Monoclinic BaNaAuF6 from first principles

This crystal was derived from BaAgAuF6 (P1) by replacing Ag by Na.

The geometry is from r2SCAN (our DFT code, 500 eV cutoff) under symmetry constraints. Values from the hybrid HSE06 (our DFT code), PBEsol (our DFT code) and the machine-learned potential SevenNet-0 follow a separate relaxation.

Computing times, on virtual CPUs of a shared Intel Xeon server
Method | k-points | One run
r2SCAN (our DFT code) | 5×5×5 | 2.1 min on 1 CPU
PBEsol (our DFT code) | 5×5×5 | 74 s on 1 CPU
r2SCAN-L (VASP) | 5×5×5 | not given
r2SCAN+D3(BJ) (our DFT code) | 5×5×5 | 70 s on 1 CPU
HSE06 (our DFT code) | 3×3×3 | 62 s on 1 CPU
HSE03 (our DFT code) | 3×3×3 | 86 s on 1 CPU
SevenNet-0 | n/a | under 1 s on 1 CPU
One run is the wall time to compute the 9-atom cell from scratch, at fixed geometry with those k-points, plus any analysis of its bands, orbitals and charges, which differs between methods. Semilocal runs correct the energies, forces and stresses of HSE06 (our DFT code) and HSE03 (our DFT code) for a coarse k-mesh, and a single run's time leaves them out.

A machine-learned potential finds that this structure, once disturbed, distorts and gains at least 31 meV per atom. The HSE06 k-mesh is coarse, which can put its gap about 0.05 eV off.

Monoclinic, C2 (No. 5), with a = 7.669 Å, b = 5.953 Å, c = 7.753 Å, β = 119.5°
F 4c (0.367, 0.476, 0.180), 4c (0.285, 0.009, 0.231), 4c (0.322, 0.018, 0.608)
Na 2b (0, 0.008, 1/2)
Ba 2a (0, 0.698, 0)
Au 2b (0, 0.513, 1/2)

Na has 4 F at 2.18 Å; Au has 4 F at 1.92 Å.

Property | Method and value
Band gap (eV) | r2SCAN gives 2.31, HSE06 gives 4.02, PBEsol gives 1.94
Formation energy (eV/atom) | r2SCAN gives −2.509, HSE06 gives −2.381, PBEsol gives −2.297, SevenNet-0 gives −2.310
Volume per atom (Å³) | r2SCAN gives 17.11, HSE06 gives 17.91, PBEsol gives 17.26, SevenNet-0 gives 18.80
Highest TO phonon at Γ (cm⁻¹) | r2SCAN gives 630, HSE06 gives 643, PBEsol gives 624, SevenNet-0 gives 581

In r2SCAN the gap is direct; the valence edge is mainly F p; the conduction edge is mainly Au d and F p.

At 0 K, r2SCAN finds no imaginary vibration at the zone centre, though PBEsol finds it unstable against strain.